Relaxed structures from a DFT study of interstitial Zn in GeTe (R3m)

They can include metastable forms and reference structures, such as a clean host or a free molecule. Learned potentials proposed many of the starting structures, and made any amorphous part.

A periodic cell (Ge50Te50Zn, charge +2), relaxed in r2SCAN+rVV10:
101
Lattice="10.4285 -6.0209 -7.205 0 12.0418 -7.205 10.4285 6.0209 7.205" pbc="T T T"
Ge 10.43 3.632 -10.893
Ge 12.507 7.236 -10.845
Ge 8.388 7.368 -10.791
Te 10.459 -1.219 -9.373
Te 8.386 2.288 -9.374
Te 12.493 2.423 -9.399
Te 10.424 6.032 -9.382
Te 14.584 6.026 -9.381
Te 12.512 9.644 -9.37
Te 16.678 9.638 -9.373
Te 6.251 6.219 -9.317
Te 4.142 9.721 -9.333
Te 8.353 9.72 -9.332
Ge 8.341 4.836 -7.254
Ge 12.498 4.82 -7.262
Ge 14.572 8.396 -7.275
Ge 10.444 1.176 -7.203
Ge 10.424 8.443 -7.244
Ge 6.248 8.513 -7.209
Te 14.502 10.873 -5.919
Te 18.849 10.872 -5.914
Te 10.44 -3.575 -5.78
Te 8.335 0 -5.763
Te 12.525 0.009 -5.757
Te 6.249 3.623 -5.785
Te 10.424 3.615 -5.784
Te 14.587 3.581 -5.805
Te 4.162 7.24 -5.788
Te 8.335 7.243 -5.787
Te 12.502 7.225 -5.782
Te 16.676 7.166 -5.795
Te 2.086 10.863 -5.777
Te 10.412 10.863 -5.775
Te 6.247 10.892 -5.731
Zn 16.673 11.135 -4.448
Ge 4.194 2.432 -3.657
Ge 8.299 2.43 -3.656
Ge 16.675 2.41 -3.658
Ge 2.092 6.03 -3.658
Ge 6.247 6 -3.651
Ge 10.405 6.029 -3.654
Ge 12.498 9.656 -3.688
Ge 6.247 -1.167 -3.629
Ge 10.432 -1.177 -3.623
Ge 14.596 -1.203 -3.622
Ge 12.468 2.421 -3.643
Ge 14.534 5.896 -3.647
Ge 18.818 5.896 -3.644
Ge 16.673 8.884 -3.641
Ge 4.15 9.64 -3.637
Ge 8.343 9.644 -3.638
Ge 6.246 13.24 -3.626
Ge 10.419 13.256 -3.637
Ge 14.537 13.389 -3.586
Te 2.094 1.235 -2.173
Te 6.247 1.23 -2.174
Te 10.401 1.234 -2.174
Te 14.586 1.223 -2.185
Te 18.766 1.222 -2.184
Te 4.171 4.826 -2.186
Te 8.324 4.825 -2.185
Te 12.466 4.802 -2.166
Te 16.676 4.787 -2.175
Te 14.536 8.305 -2.167
Te 6.247 8.442 -2.175
Te 10.434 8.445 -2.197
Te 8.341 12.05 -2.175
Te 12.504 12.053 -2.173
Te 10.41 15.664 -2.162
Ge 16.678 0.074 -0.201
Ge 0.117 0.121 -0.115
Ge 12.376 0.124 -0.118
Ge 8.331 7.199 -0.05
Ge 6.25 10.662 -0.092
Ge 10.426 10.842 -0.057
Ge 8.349 14.416 -0.067
Ge 4.18 0.043 0.004
Ge 8.317 0.042 0.006
Ge 2.103 3.634 -0.013
Ge 6.25 3.627 -0.022
Ge 10.394 3.633 -0.016
Ge 14.588 3.621 -0.042
Ge 18.764 3.623 -0.043
Ge 4.166 7.195 -0.048
Ge 12.482 7.197 0.002
Ge 16.673 7.205 -0.015
Ge 14.582 10.854 -0.049
Ge 12.501 14.461 -0.04
Te 12.483 2.445 1.425
Te 16.677 2.421 1.401
Te 6.25 6.026 1.421
Te 10.401 6.029 1.444
Te 14.588 6.018 1.443
Te 8.339 9.602 1.403
Te 12.499 9.635 1.42
Te 10.422 13.244 1.42
Te 4.173 2.444 1.458
Te 8.327 2.443 1.458
Ge 8.331 4.819 3.58
Ge 12.489 4.847 3.584
Ge 10.454 8.439 3.563

A periodic cell (Ge25Te25Zn), relaxed in r2SCAN+rVV10:
51
Lattice="0 0 -10.8076 10.4285 6.0209 -3.6025 0 -12.0418 -3.6025" pbc="T T T"
Te 8.339 -7.211 -16.591
Ge 4.942 -9.051 -15.09
Ge 10.422 -1.176 -14.463
Ge 4.231 -4.821 -14.427
Ge 8.381 -4.737 -14.395
Ge 2.203 -8.593 -14.342
Te 6.365 1.214 -13.087
Te 0.012 -9.655 -12.864
Te 2.201 -6.053 -12.938
Te 6.323 -5.93 -12.856
Te 4.216 -2.374 -12.938
Te 8.392 -2.344 -12.941
Te 10.392 -6.039 -12.81
Ge 8.444 -7.156 -10.866
Ge 2.091 -3.615 -10.868
Ge 2.067 -10.84 -10.794
Ge 4.197 -7.21 -10.83
Ge 6.289 -3.562 -10.836
Ge 8.367 0.036 -10.82
Zn 6.98 4.028 -10.766
Ge 4.11 0.05 -10.732
Te 0.03 -4.774 -9.37
Te 2.09 -8.408 -9.299
Te 4.232 -4.761 -9.338
Te 8.413 -4.768 -9.327
Te 2.091 -1.217 -9.292
Te 6.308 -1.143 -9.311
Te 8.451 2.406 -9.262
Te 4.018 2.28 -8.897
Ge 4.218 -9.583 -7.445
Ge 6.349 -5.918 -7.409
Ge 0.043 -9.627 -7.277
Ge 1.992 -5.991 -7.322
Ge 4.185 -2.404 -7.259
Ge 0.059 -2.412 -7.166
Ge 8.375 -2.385 -7.238
Ge 6.272 1.21 -7.206
Te 4.243 -7.042 -5.986
Te 2.126 -10.812 -5.778
Te 6.324 -3.577 -5.762
Te 0.064 -7.216 -5.727
Te 2.153 -3.595 -5.731
Te 4.19 -0.01 -5.681
Te 8.432 0.011 -5.723
Te 6.308 3.633 -5.712
Ge 8.403 2.461 -3.758
Ge 2.088 -1.183 -3.654
Ge 6.226 -1.249 -3.701
Ge 0.049 -12.006 -3.642
Ge 0.078 -4.832 -3.632
Te 0.067 -2.406 -2.104

A periodic cell (Ge25Te25Zn, charge +2), relaxed in HSE06:
51
Lattice="0 0 -10.8076 10.4285 6.0209 -3.6025 0 -12.0418 -3.6025" pbc="T T T"
Zn 6.126 -6.653 -15.311
Ge 10.372 -1.203 -14.469
Ge 8.373 -4.741 -14.381
Te 8.4 4.821 -13.056
Te 0.027 -9.597 -12.976
Te 2.071 -6.022 -12.954
Te 6.226 1.178 -12.98
Te 10.374 1.243 -12.99
Te 4.168 -2.386 -12.949
Te 8.343 -2.351 -12.936
Te 6.303 -5.866 -12.81
Ge 4.096 -7.259 -10.873
Ge 8.295 -7.233 -10.861
Ge 1.966 -3.611 -10.895
Ge 10.401 -3.612 -10.863
Ge 10.343 3.638 -10.899
Ge 6.203 -3.566 -10.846
Ge 4.088 -0.082 -10.833
Ge 8.298 -0.053 -10.836
Ge 6.243 3.042 -10.847
Te 2.061 -8.43 -9.365
Te 6.242 -8.427 -9.38
Te 4.155 -4.801 -9.392
Te 8.345 -4.792 -9.351
Te 2.047 -1.209 -9.354
Te 10.418 -1.177 -9.365
Te 0.006 -12.036 -9.328
Te 6.255 -1.173 -9.306
Te 4.136 2.349 -9.347
Te 8.37 2.385 -9.318
Ge 6.167 -6.029 -7.526
Ge 1.898 -5.936 -7.378
Ge 4.096 -2.466 -7.29
Ge 8.309 -2.442 -7.274
Ge 6.195 1.124 -7.264
Ge 2.013 1.162 -7.242
Ge 10.387 1.167 -7.212
Te 4.052 -7.218 -6.012
Te 2.085 -10.837 -5.77
Te 2.049 -3.597 -5.771
Te 6.242 -3.62 -5.785
Te 4.155 -0.031 -5.775
Te 8.336 -0.004 -5.747
Ge 4.114 2.313 -3.754
Ge 0.006 -11.961 -3.742
Ge 2.037 -8.437 -3.693
Ge 6.203 -1.338 -3.73
Ge 2.025 -1.224 -3.652
Ge 8.234 2.389 -3.719
Ge 4.001 -4.725 -3.649
Te 0.004 -2.397 -2.125

A periodic cell (Ge25Te25Zn, charge +1, net moment 1 μB), relaxed in HSE06:
51
Lattice="0 0 -10.8076 10.4285 6.0209 -3.6025 0 -12.0418 -3.6025" pbc="T T T"
Te 8.385 -7.192 -16.645
Ge 6.229 -8.433 -15.554
Ge 10.357 -1.221 -14.463
Ge 8.345 -4.849 -14.421
Zn 6.273 -8.409 -13.148
Te 6.282 1.162 -13.086
Te 4.19 -2.404 -12.959
Te 8.345 -2.409 -12.954
Te 0.04 -9.603 -12.939
Te 2.155 -6.026 -12.883
Te 10.401 -6.03 -12.861
Te 6.269 -5.807 -12.819
Te 4.036 -9.702 -12.737
Ge 8.281 -0.017 -10.855
Ge 2.032 -10.859 -10.811
Ge 4.071 -7.249 -10.784
Ge 8.373 -7.198 -10.787
Ge 2.058 -3.607 -10.833
Ge 6.233 -3.581 -10.784
Ge 10.401 -3.619 -10.847
Ge 4.166 -0.001 -10.81
Ge 10.39 3.639 -10.816
Te 2.06 -8.429 -9.282
Te 6.261 -8.414 -9.31
Te 0.003 -4.783 -9.35
Te 4.191 -4.781 -9.308
Te 8.367 -4.779 -9.285
Te 2.116 -1.169 -9.336
Te 6.281 -1.128 -9.28
Te 8.522 2.325 -9.213
Ge 4.072 -9.681 -7.376
Ge 1.888 -5.961 -7.358
Ge 6.234 -6.005 -7.378
Ge 4.114 -2.45 -7.256
Ge 8.329 -2.422 -7.229
Ge 6.176 1.148 -7.18
Te 4.136 -7.167 -5.885
Te 0.001 -7.196 -5.755
Te 2.088 -10.826 -5.726
Te 2.075 -3.592 -5.747
Te 6.28 -3.609 -5.746
Te 4.149 -0.01 -5.682
Te 8.378 0.01 -5.707
Ge 6.202 -1.385 -3.756
Ge 8.334 2.394 -3.775
Ge 0.113 -11.968 -3.747
Ge 2.075 -8.421 -3.607
Ge 0.008 -4.838 -3.58
Ge 4.118 -4.844 -3.649
Ge 2.062 -1.21 -3.642
Te 0.038 -2.39 -2.078

A periodic cell (Ge25Te25Zn), relaxed in HSE06:
51
Lattice="0 0 -10.8076 10.4285 6.0209 -3.6025 0 -12.0418 -3.6025" pbc="T T T"
Te 10.366 -3.735 -16.562
Te 8.108 -7.238 -15.956
Ge 2.01 -8.556 -14.392
Ge 8.297 -4.815 -14.37
Ge 6.221 -1.273 -14.379
Zn 8.337 1.607 -14.37
Te 2.087 -6.077 -12.938
Te 6.22 -6.045 -12.853
Te 4.186 -2.421 -12.933
Te 8.369 -2.362 -12.86
Te 6.206 1.156 -12.85
Ge 4.154 -7.246 -10.894
Ge 6.215 -3.663 -10.887
Ge 0.018 -7.351 -10.839
Ge 2.081 -3.692 -10.824
Ge 4.091 -0.071 -10.803
Ge 8.301 -0.066 -10.819
Ge 6.213 3.527 -10.798
Ge 10.394 3.547 -10.828
Te 6.281 -8.394 -9.416
Te 8.404 -4.806 -9.409
Te 1.983 -1.243 -9.371
Te 2.106 -8.463 -9.315
Te 0.101 -4.876 -9.27
Te 4.213 -4.829 -9.32
Te 6.251 -1.225 -9.33
Te 8.332 2.374 -9.281
Te 4.056 2.319 -9.188
Ge 8.425 4.826 -7.401
Ge 0.031 -9.681 -7.323
Ge 2.074 -6.122 -7.251
Ge 8.309 -2.552 -7.28
Ge 4.129 -2.458 -7.268
Ge 10.427 1.081 -7.305
Ge 2.13 1.165 -7.305
Ge 6.262 1.194 -7.312
Ge 6.213 -6.067 -7.078
Te 4.22 0.015 -5.753
Te 8.361 -0.012 -5.778
Te 0.028 -7.263 -5.739
Te 4.172 -7.277 -5.671
Te 2.121 -3.643 -5.722
Te 6.255 -3.589 -5.696
Te 0.01 -0.011 -5.709
Ge 8.579 3.984 -4.032
Ge 10.41 5.917 -4.028
Ge 2.231 -1.192 -3.863
Ge 4.213 2.344 -3.664
Ge 4.131 -4.898 -3.634
Te 0.227 -2.402 -2.398
Te 2.136 1.174 -2.191

A periodic cell (Ge25Te25Zn, charge +2), relaxed in DD-RSH-CAM:
51
Lattice="0 0 -10.8076 10.4285 6.0209 -3.6025 0 -12.0418 -3.6025" pbc="T T T"
Zn 6.126 -6.633 -15.311
Ge 10.37 -1.204 -14.484
Ge 8.373 -4.742 -14.391
Te 8.422 4.818 -13.054
Te 0.027 -9.598 -12.961
Te 6.225 1.166 -12.974
Te 10.368 1.246 -12.981
Te 2.074 -6.026 -12.938
Te 4.169 -2.385 -12.934
Te 8.342 -2.349 -12.921
Te 6.304 -5.867 -12.77
Ge 4.094 -7.261 -10.884
Ge 8.297 -7.235 -10.87
Ge 1.965 -3.613 -10.91
Ge 6.202 -3.559 -10.855
Ge 10.402 -3.611 -10.879
Ge 10.343 3.635 -10.911
Ge 4.087 -0.079 -10.845
Ge 8.298 -0.047 -10.848
Ge 6.248 3.043 -10.844
Te 2.058 -8.43 -9.352
Te 6.241 -8.432 -9.369
Te 4.15 -4.799 -9.381
Te 8.346 -4.79 -9.337
Te 2.047 -1.209 -9.339
Te 6.256 -1.169 -9.291
Te 10.419 -1.176 -9.349
Te 4.131 2.353 -9.329
Te 8.379 2.388 -9.294
Ge 6.168 -6.033 -7.54
Ge 1.892 -5.936 -7.398
Ge 4.093 -2.468 -7.307
Ge 8.312 -2.442 -7.29
Ge 6.194 1.126 -7.279
Ge 2.009 1.159 -7.254
Ge 10.389 1.165 -7.223
Te 4.025 -7.222 -6.014
Te 2.048 -3.598 -5.756
Te 6.243 -3.618 -5.777
Te 4.155 -0.034 -5.765
Te 0.005 0.003 -5.709
Te 8.335 -0.005 -5.735
Ge 0.014 -11.96 -3.763
Ge 4.115 2.311 -3.774
Ge 2.037 -8.438 -3.705
Ge 3.998 -4.725 -3.66
Ge 6.202 -1.341 -3.748
Ge 2.029 -1.226 -3.667
Ge 8.232 2.387 -3.737
Te 2.09 1.207 -2.156
Te 0.007 -2.396 -2.112

A periodic cell (Ge25Te25Zn, charge +1, net moment 1 μB), relaxed in DD-RSH-CAM:
51
Lattice="0 0 -10.8076 10.4285 6.0209 -3.6025 0 -12.0418 -3.6025" pbc="T T T"
Te 8.391 -7.188 -16.631
Ge 6.228 -8.435 -15.539
Ge 10.358 -1.222 -14.478
Ge 8.348 -4.846 -14.439
Zn 6.276 -8.406 -13.112
Te 6.284 1.149 -13.074
Te 0.038 -9.604 -12.924
Te 2.16 -6.03 -12.87
Te 4.191 -2.4 -12.945
Te 8.347 -2.409 -12.939
Te 10.424 1.244 -12.942
Te 10.4 -6.03 -12.842
Te 6.268 -5.777 -12.805
Te 4.016 -9.713 -12.724
Ge 10.402 -3.62 -10.863
Ge 8.282 -0.022 -10.874
Ge 2.021 -10.865 -10.823
Ge 4.066 -7.249 -10.797
Ge 8.377 -7.196 -10.804
Ge 2.055 -3.607 -10.849
Ge 6.231 -3.568 -10.788
Ge 4.162 -0.005 -10.831
Ge 10.393 3.641 -10.834
Te 2.057 -8.431 -9.268
Te 6.261 -8.415 -9.302
Te 4.188 -4.78 -9.297
Te 8.366 -4.779 -9.27
Te 2.115 -1.171 -9.321
Te 6.281 -1.122 -9.267
Te 8.547 2.309 -9.199
Ge 4.078 -9.677 -7.391
Ge 1.889 -5.962 -7.376
Ge 6.234 -6.005 -7.399
Ge 4.115 -2.449 -7.27
Ge 8.328 -2.424 -7.245
Ge 6.174 1.144 -7.194
Te 4.127 -7.158 -5.873
Te 2.093 -10.823 -5.714
Te 0.004 -7.198 -5.74
Te 2.076 -3.591 -5.733
Te 6.282 -3.618 -5.735
Te 4.145 -0.01 -5.667
Te 8.377 0.007 -5.696
Ge 0.115 -11.966 -3.768
Ge 6.203 -1.384 -3.774
Ge 8.332 2.395 -3.793
Ge 4.114 -4.84 -3.668
Ge 2.062 -1.21 -3.658
Ge 2.069 -8.423 -3.629
Ge 0.019 -4.845 -3.584
Te 0.038 -2.391 -2.063

A periodic cell (Ge25Te25Zn), relaxed in DD-RSH-CAM:
51
Lattice="0 0 -10.8076 10.4285 6.0209 -3.6025 0 -12.0418 -3.6025" pbc="T T T"
Te 10.366 -3.734 -16.543
Te 8.124 -7.235 -15.946
Ge 2.01 -8.556 -14.407
Ge 8.293 -4.811 -14.383
Ge 6.22 -1.272 -14.394
Zn 8.331 1.603 -14.372
Te 2.086 -6.076 -12.925
Te 4.184 -2.418 -12.918
Te 6.215 -6.043 -12.836
Te 8.371 -2.361 -12.847
Te 6.187 1.159 -12.818
Ge 0.016 -7.352 -10.859
Ge 4.15 -7.245 -10.91
Ge 6.215 -3.663 -10.902
Ge 2.084 -3.69 -10.837
Ge 4.087 -0.076 -10.815
Ge 8.299 -0.065 -10.83
Ge 6.206 3.531 -10.803
Ge 10.4 3.546 -10.84
Te 6.272 -8.399 -9.409
Te 8.403 -4.806 -9.399
Te 1.978 -1.242 -9.351
Te 2.105 -8.463 -9.3
Te 4.214 -4.83 -9.303
Te 6.25 -1.228 -9.316
Te 8.331 2.374 -9.265
Te 0.112 -4.876 -9.244
Te 4.066 2.323 -9.176
Ge 8.423 4.828 -7.414
Ge 0.034 -9.682 -7.338
Ge 2.081 -6.127 -7.261
Ge 8.309 -2.561 -7.304
Ge 4.127 -2.456 -7.285
Ge 10.425 1.08 -7.32
Ge 2.129 1.164 -7.32
Ge 6.263 1.189 -7.331
Ge 6.214 -6.071 -7.097
Te 8.359 -0.038 -5.785
Te 0.028 -7.266 -5.726
Te 4.174 -7.282 -5.653
Te 2.123 -3.645 -5.707
Te 6.254 -3.588 -5.684
Te 0.014 -0.007 -5.696
Te 4.222 0.016 -5.738
Ge 8.576 4.004 -4.044
Ge 10.415 5.931 -4.031
Ge 2.233 -1.189 -3.879
Ge 4.132 -4.897 -3.651
Ge 4.209 2.347 -3.683
Te 0.233 -2.402 -2.383
Te 2.139 1.176 -2.177

A periodic cell (Ge25Te25Zn), relaxed in HSE06:
51
Lattice="0 0 -10.8076 10.4285 6.0209 -3.6025 0 -12.0418 -3.6025" pbc="T T T"
Te 8.343 -7.211 -16.612
Ge 4.934 -9.07 -15.127
Ge 10.419 -1.168 -14.467
Ge 4.232 -4.809 -14.418
Ge 8.376 -4.739 -14.383
Ge 2.188 -8.585 -14.337
Te 6.379 1.209 -13.096
Te 0.016 -9.652 -12.879
Te 2.201 -6.053 -12.934
Te 6.326 -5.914 -12.859
Te 4.215 -2.372 -12.94
Te 8.39 -2.346 -12.949
Ge 8.44 -7.157 -10.86
Ge 2.097 -3.609 -10.864
Ge 2.081 -10.837 -10.791
Ge 4.192 -7.211 -10.813
Ge 6.286 -3.555 -10.83
Ge 8.375 0.033 -10.812
Zn 6.98 4.022 -10.767
Ge 4.114 0.059 -10.723
Te 0.031 -4.773 -9.381
Te 2.093 -8.405 -9.31
Te 4.23 -4.761 -9.343
Te 8.413 -4.766 -9.337
Te 2.093 -1.214 -9.3
Te 6.309 -1.14 -9.313
Te 8.464 2.395 -9.259
Te 10.385 5.996 -9.209
Te 4.014 2.277 -8.902
Ge 4.204 -9.584 -7.428
Ge 6.347 -5.916 -7.399
Ge 0.044 -9.633 -7.269
Ge 1.991 -5.991 -7.323
Ge 4.189 -2.405 -7.25
Ge 0.059 -2.412 -7.152
Ge 8.376 -2.382 -7.23
Ge 6.258 1.212 -7.191
Te 4.24 -7.041 -5.99
Te 2.125 -10.812 -5.783
Te 6.324 -3.58 -5.765
Te 0.069 -7.221 -5.731
Te 2.156 -3.597 -5.733
Te 4.191 -0.014 -5.686
Te 8.427 0.008 -5.724
Te 6.298 3.632 -5.714
Ge 8.404 2.46 -3.756
Ge 6.228 -1.252 -3.697
Ge 0.057 -12.003 -3.64
Ge 0.083 -4.838 -3.619
Ge 2.084 -1.184 -3.647
Te 0.07 -2.405 -2.115
